Sr3CaN2Br2 (Pm)

This crystal was modelled from Sr2NBr (R-3m) by replacing 25% of the Sr by Ca in an ordered pattern.

VASP relaxed the cell in PBEsol, with PBE PAW potentials (N, Ca_sv, Br, Sr_sv), a 520 eV cutoff, Gaussian smearing of 0.02 eV. A copy was also relaxed with the machine-learned potential PET-OMAD-S.

Computing times, on virtual CPUs of a shared Intel Xeon server
Method | k-points | One run
PBEsol (VASP) | 7×4×4 | 3.1 min on 1 CPU
PET-OMAD-S | n/a | under 1 s on 1 CPU
One run is the wall time to compute the 8-atom cell from scratch, at fixed geometry with those k-points, plus any analysis of its bands, orbitals and charges, which differs between methods.

The formation energy's elemental references include the Br2 molecule. The thermal expansion is from quasi-harmonic theory to first order, for the perfect crystal. Against 85 measured crystals, PBEsol's mean coefficient was typically 8% off in insulators and 12% in metals, mostly too low, and one time in ten a quarter off or more. The phonons were computed in supercells, with k-meshes of their own. The learned potential's expansion is only a rough guide: typically 10% off PBEsol's, and at times a third or more.

The crystal is monoclinic (Pm). Its primitive cell in fractional coordinates:
a, b, c = 3.837, 6.645, 7.523 Å; α, β, γ = 107.18°, 90°, 90°
N 0.5 0.0076 0.5063
N 0 0.4958 0.5057
Br 0 0.0056 0.9983
Br 0.5 0.4897 0.9915
Ca 0 0.226 0.67
Sr 0.5 0.7294 0.6912
Sr 0 0.7727 0.3189
Sr 0.5 0.2732 0.3182

Method | Band gap (eV) | Formation energy (eV/atom) | Volume per atom (Å³) | Mean linear thermal expansion coefficient at 300 K (10⁻⁶/K)
PBEsol | 1.87 | −1.454 | 22.91 | 16.7
PET-OMAD-S | n/a | −1.454 | 22.79 | 19.0

In PBEsol the gap is direct in this ordered cell; the valence edge is mainly N p; the conduction edge is mainly Sr d and Ca d.

At 0 K, PBEsol finds no imaginary vibration at the zone centre. Its PBEsol energy of mixing from Sr2NBr and Ca2NBr in the R-3m structure is +12 meV/atom.